Trigonal CsTlMg2Sb2 from first principles

This crystal was derived from CsTlZn2Sb2 (P-3m1) by replacing Zn by Mg.

How was it computed?
Structure relaxed by PBEsol in the program VASP. Also run on that structure: the hybrid HSE06 (VASP). Relaxed separately: the machine-learned potential MACE-MPA-0 and r2SCAN (VASP).

Computing times, on virtual CPUs of a shared Intel Xeon server
Method | k-points | One run
PBEsol (VASP) | 9×9×4 | 68 s on 1 CPU
r2SCAN (VASP) | 9×9×4 | 3.2 min on 2 CPUs
TASK (VASP) | 9×9×4 | 6.5 min on 1 CPU
N12-SX (VASP) | 5×5×2 | 4 min on 6 CPUs
HSE06 (VASP) | 5×5×2 | 3.1 min on 6 CPUs
MACE-MPA-0 | n/a | under 1 s on 1 CPU
One run is the wall time to compute the 6-atom cell from scratch, at fixed geometry with those k-points, plus any analysis of its bands, orbitals and charges, which differs between methods.

The cell's proportions changed by 30% as it relaxed. Spin-orbit coupling is left out of the properties listed below, though the crystal holds Sb and Tl.

Where are the atoms?
Trigonal, P-3m1 (No. 164), with a = 5.002 Å, c = 9.014 Å
Mg 2d (1/3, 2/3, 0.370)
Sb 2d (2/3, 1/3, 0.291)
Cs 1a (0, 0, 0)
Tl 1b (0, 0, 1/2)

Cs has 6 Sb at 3.90 Å.

What does the calculation predict?
Property | Method and value
Band gap (eV) | PBEsol gives 0.10, HSE06 gives 0.48, r2SCAN gives 0.52
Formation energy (eV/atom) | PBEsol gives −0.398, MACE-MPA-0 gives −0.364, r2SCAN gives −0.481
Volume per atom (Å³) | PBEsol gives 32.55, MACE-MPA-0 gives 34.77, r2SCAN gives 33.80
Bulk modulus (GPa) | MACE-MPA-0 gives 21
Harmonic-mean electron mass (m_e) | r2SCAN gives 0.141
Harmonic-mean hole mass (m_e) | r2SCAN gives 0.51
Highest TO phonon at Γ (cm⁻¹) | PBEsol gives 205, MACE-MPA-0 gives 179, r2SCAN gives 198

TASK in the program VASP disagrees on the band gap, giving 1.29 eV. TASK in the program GPAW has no result, as it didn't converge within the allowed steps.

What is known of its stability?
At 0 K, PBEsol finds no imaginary vibration at the zone centre.